Computed properties of BaScO2I (Cmcm)

This crystal was built from BaBiO2I (Cmcm) by replacing Bi by Sc.

PBEsol: plane-wave DFT, gave the structure
HSE06: hybrid DFT, at the PBEsol geometry
SevenNet-0: machine-learned potential, relaxed for itself
r2SCAN+D3(BJ): meta-GGA DFT, relaxed for itself

Computing times, on virtual CPUs of a shared Intel Xeon (Granite Rapids) server
Method | k-points | One run
PBEsol | 5×5×4 | 28 s on 1 CPU
r2SCAN+D3(BJ) | 5×5×4 | 52 s on 1 CPU
HSE06 | 3×3×3 | 4.1 min on 1 CPU
SevenNet-0 | n/a | under 1 s on 1 CPU
One run is the wall time to compute the 10-atom cell from scratch, at fixed geometry with those k-points, plus any analysis of its bands, orbitals and charges, which differs between methods.

Spin-orbit coupling is left out of the properties listed below, though the crystal holds I. The formation energy's elemental references include the I2 molecule.

Band gap (eV): PBEsol gives 2.95, HSE06 gives 4.16, r2SCAN+D3(BJ) gives 3.55
Formation energy (eV/atom): PBEsol gives −2.837, SevenNet-0 gives −2.772, r2SCAN+D3(BJ) gives −3.079
Volume per atom (Å³): PBEsol gives 23.45, SevenNet-0 gives 25.01, r2SCAN+D3(BJ) gives 24.01
Harmonic-mean electron mass (m_e): PBEsol gives 0.509, r2SCAN+D3(BJ) gives 0.634
Harmonic-mean hole mass (m_e): PBEsol gives 0.69, r2SCAN+D3(BJ) gives 0.78
Highest TO phonon at Γ (cm⁻¹): PBEsol gives 624, SevenNet-0 gives 577

In PBEsol the gap is direct.

At 0 K, PBEsol finds almost no stiffness against one strain.

data_BaScO2I
_symmetry_space_group_name_H-M 'Cmcm'
_symmetry_Int_Tables_number 63
_cell_length_a 6.043
_cell_length_b 13.726
_cell_length_c 5.654
_cell_angle_alpha 90
_cell_angle_beta 90
_cell_angle_gamma 90
loop_
_atom_site_label
_atom_site_fract_x
_atom_site_fract_y
_atom_site_fract_z
O1 0.218 0 0
I1 0 0.2406 0.75
Ba1 0 0.4013 0.25
Sc1 0 0.0434 0.25

Ba has 4 I at 3.59 and 4 O at 2.60 Å; Sc has 4 O at 2.02 Å.